Computed properties of MnPt5Ni6 (P4/mmm)

The starting structure is that of NiPt (P4/mmm), with 1/6 of the Pt replaced by Mn in one ordered arrangement.

How was it computed?
VASP relaxed the cell in r2SCAN, with PBE PAW potentials (Mn_pv, Ni, Pt), a 500 eV cutoff, Gaussian smearing of 0.1 eV. A copy was also relaxed with PBEsol (VASP) and the machine-learned potential PET-OMat-S.

Computing times, on virtual CPUs of a shared Intel Xeon server
Method | k-points | One run
r2SCAN (VASP) | 12×12×2 | 13 min on 16 CPUs
PBEsol (VASP) | 12×12×2 | 4.5 min on 16 CPUs
PET-OMat-S | n/a | under 1 s on 1 CPU
One run is the wall time to compute the 12-atom cell from scratch, at fixed geometry with those k-points, plus any analysis of its bands, orbitals and charges, which differs between methods.

r2SCAN tends to overstate a metal's moments. The formation energy's elemental references include antiferromagnetic fcc Mn. The spins were started parallel, and another order may lie lower. The k-mesh alone can make changes of about 3% in the density of states, so its trend here is hardly resolved.

Where are the atoms?
data_MnPt5Ni6
_symmetry_space_group_name_H-M 'P4/mmm'
_symmetry_Int_Tables_number 123
_cell_length_a 2.717
_cell_length_b 2.717
_cell_length_c 21.13
_cell_angle_alpha 90
_cell_angle_beta 90
_cell_angle_gamma 90
loop_
_atom_site_label
_atom_site_fract_x
_atom_site_fract_y
_atom_site_fract_z
Mn1 0 0 0
Ni1 0.5 0.5 0.0783
Ni2 0.5 0.5 0.2468
Ni3 0.5 0.5 0.4158
Pt1 0 0 0.1634
Pt2 0 0 0.3311
Pt3 0 0 0.5

What does the calculation predict?
Formation energy (eV/atom): r2SCAN gives −0.152, PBEsol gives −0.064, PET-OMat-S gives −0.094
Spin moment per atom (μB): r2SCAN gives 0.90, PBEsol gives 0.71
Volume per atom (Å³): r2SCAN gives 13.00, PBEsol gives 12.63, PET-OMat-S gives 13.12
Bulk modulus (GPa): PET-OMat-S gives 198

It has no band gap in r2SCAN, and the states at the Fermi level are mainly Ni d and Pt d. In Quantum ESPRESSO, PBEsol gives a spin moment per atom of 0.77 μB (while in VASP it gives 0.71 μB).

What is known of its stability?
At 0 K, PET-OMat-S finds no imaginary vibration at the zone centre.